Relaxed structures: SiO2

The amount of F in SiO2 was varied, by putting it in place of one O atom in cells of 24, 12 and 6 atoms. In each cell the atoms and the lattice relaxed.

F substituting for O in SiO2 (P42/mnm), 6.25% F, relaxed in PBEsol (Quantum ESPRESSO):
{"group": "Imm2", "cell": {"a": 5.971, "b": 10.865, "c": 6.078}, "sites": [["F", "2a", 0, 0, 0.723], ["O", "2a", 0, 0, 0.3083], ["O", "2b", 0, 0.5, 0.3068], ["O", "2b", 0, 0.5, 0.6914], ["O", "4d", 0, 0.2527, 0.6909], ["O", "4d", 0, 0.2543, 0.3027], ["O", "8e", 0.1933, 0.1258, 0.0023], ["O", "8e", 0.194, 0.3757, 0.9985], ["Si", "2a", 0, 0, 0.0223], ["Si", "2b", 0, 0.5, 0.9987], ["Si", "4d", 0, 0.1336, 0.4861], ["Si", "4d", 0, 0.2503, 0.9936], ["Si", "4d", 0, 0.377, 0.5]]}

F substituting for O in SiO2 (P42/mnm), 12.5% F, spin-polarized, relaxed in PBEsol (Quantum ESPRESSO):
12
Lattice="4.3708 0.2216 2.7508 0.2216 4.3708 2.7508 -0.2216 -4.3708 2.7508" pbc="T T T"
O 0.859 -0.787 1.471
Si -0.043 -4.192 2.751
O 1.198 -2.951 2.751
F 2.838 -1.311 2.751
O 1.497 1.497 2.751
O 0.859 -0.787 4.031
Si 2.238 2.238 4.085
Si 2.016 -2.133 4.167
O 3.583 1.08 4.222
O 2.946 -1.203 5.502
Si 4.206 0.057 5.502
O 3.583 1.08 6.781
